Orthorhombic Zn3GeTe from first principles

This crystal was derived from Zn3CSe (Cmme; itself made from Zn3P2 by substitution) by replacing Se by Te, then replacing C by Ge.

Method
VASP relaxed the cell in LDA, with PBE PAW potentials (Zn, Ge_d, Te), a 520 eV cutoff, Gaussian smearing of 0.1 eV.

Computing times, on virtual CPUs of a shared server
Method | k-points | One run
LDA (VASP) | 10×8×5 | 2 min on 1 CPU
SCAN (VASP) | 10×8×5 | 9.2 min on 2 CPUs
One run is the wall time to compute the 5-atom cell from scratch, at fixed geometry with those k-points, plus any analysis of its bands, orbitals and charges, which differs between methods.

The cell's proportions changed by 58% as it relaxed. A machine-learned potential finds that this structure, once disturbed, distorts and gains at least 130 meV per atom. The density of states is a broadened average over interpolated bands, and can be 20% or more from the value at the Fermi level itself.

Structure
data_Zn3GeTe
_symmetry_space_group_name_H-M 'Pmmm'
_symmetry_Int_Tables_number 47
_cell_length_a 4.152
_cell_length_b 4.881
_cell_length_c 5.188
_cell_angle_alpha 90
_cell_angle_beta 90
_cell_angle_gamma 90
loop_
_atom_site_label
_atom_site_fract_x
_atom_site_fract_y
_atom_site_fract_z
Ge1 0 0 0
Zn1 0 0.5 0
Zn2 0.5 0 0.2579
Te1 0.5 0.5 0.5

Stability
In LDA it is unstable against its elements.

Properties
Formation energy (eV/atom): LDA gives 0.194
Volume per atom (Å³): LDA gives 21.03
Density of states at E_F (states/eV per atom): LDA gives 0.32

It has no band gap in LDA. The machine-learned potential PET-MAD-S 1.6 has no result, as it relaxes the crystal to another structure.